Relaxed structures: SnGeS2Se2

In SnGeS2Se2, every Ge atom was replaced by Si, Zr or Hf. Each began in the structure of SnGeS2Se2, and the atoms and the lattice relaxed within its symmetry.

SnGeS2Se2 (P2/m), relaxed in r2SCAN+rVV10 (VASP):
{"group": "P2/m", "cell": {"a": 6.113, "b": 3.631, "c": 6.287, "beta": 91.76}, "sites": [["Ge", "1f", 0, 0.5, 0.5], ["S", "2n", 0.2314, 0.5, 0.1881], ["Se", "2m", 0.2517, 0, 0.6598], ["Sn", "1a", 0, 0, 0]]}

SnGeS2Se2 (P2/m), relaxed in rev-vdW-DF2 (CP2K):
{"group": "P2/m", "cell": {"a": 5.962, "b": 3.709, "c": 6.422, "beta": 91.92}, "sites": [["Ge", "1f", 0, 0.5, 0.5], ["S", "2n", 0.2434, 0.5, 0.1882], ["Se", "2m", 0.2632, 0, 0.6607], ["Sn", "1a", 0, 0, 0]]}

SnSiS2Se2 (P2/m), relaxed in rev-vdW-DF2 (CP2K):
{"group": "P2/m", "cell": {"a": 6.054, "b": 3.644, "c": 6.271, "beta": 91.77}, "sites": [["S", "2n", 0.2319, 0.5, 0.2061], ["Se", "2m", 0.2521, 0, 0.6535], ["Si", "1f", 0, 0.5, 0.5], ["Sn", "1a", 0, 0, 0]]}

SnZrS2Se2 (P2/m), relaxed in PBE+D3(BJ) (VASP):
{"group": "P2/m", "cell": {"a": 5.909, "b": 3.701, "c": 6.493, "beta": 91.84}, "sites": [["S", "2n", 0.244, 0.5, 0.1758], ["Se", "2m", 0.2789, 0, 0.6689], ["Sn", "1a", 0, 0, 0], ["Zr", "1f", 0, 0.5, 0.5]]}

SnZrS2Se2 (P2/m), relaxed in rev-vdW-DF2 (CP2K):
{"group": "P2/m", "cell": {"a": 5.992, "b": 3.767, "c": 6.586, "beta": 91.98}, "sites": [["S", "2n", 0.2435, 0.5, 0.1805], ["Se", "2m", 0.2758, 0, 0.6674], ["Sn", "1a", 0, 0, 0], ["Zr", "1f", 0, 0.5, 0.5]]}

SnHfS2Se2 (P2/m), relaxed in r2SCAN+rVV10 (VASP):
{"group": "P2/m", "cell": {"a": 6.113, "b": 3.715, "c": 6.448, "beta": 91.59}, "sites": [["Hf", "1f", 0, 0.5, 0.5], ["S", "2n", 0.2326, 0.5, 0.1742], ["Se", "2m", 0.2637, 0, 0.6671], ["Sn", "1a", 0, 0, 0]]}

SnHfS2Se2 (P2/m), relaxed in rev-vdW-DF2 (CP2K):
{"group": "P2/m", "cell": {"a": 6.004, "b": 3.761, "c": 6.54, "beta": 91.6}, "sites": [["Hf", "1f", 0, 0.5, 0.5], ["S", "2n", 0.2418, 0.5, 0.1828], ["Se", "2m", 0.2719, 0, 0.6641], ["Sn", "1a", 0, 0, 0]]}

SnSiS2Se2 (P2/m), held on the lattice of SnGeS2Se2, relaxed in PBE+D3(BJ) (VASP):
{"group": "P2/m", "cell": {"a": 5.931, "b": 3.638, "c": 6.298, "beta": 91.8}, "sites": [["S", "2n", 0.2309, 0.5, 0.2043], ["Se", "2m", 0.2524, 0, 0.6529], ["Si", "1f", 0, 0.5, 0.5], ["Sn", "1a", 0, 0, 0]]}

SnSiS2Se2 (P2/m), held on the lattice of SnGeS2Se2, relaxed in rev-vdW-DF2 (CP2K):
{"group": "P2/m", "cell": {"a": 5.961, "b": 3.71, "c": 6.42, "beta": 91.86}, "sites": [["S", "2n", 0.2319, 0.5, 0.2066], ["Se", "2m", 0.2536, 0, 0.6531], ["Si", "1f", 0, 0.5, 0.5], ["Sn", "1a", 0, 0, 0]]}
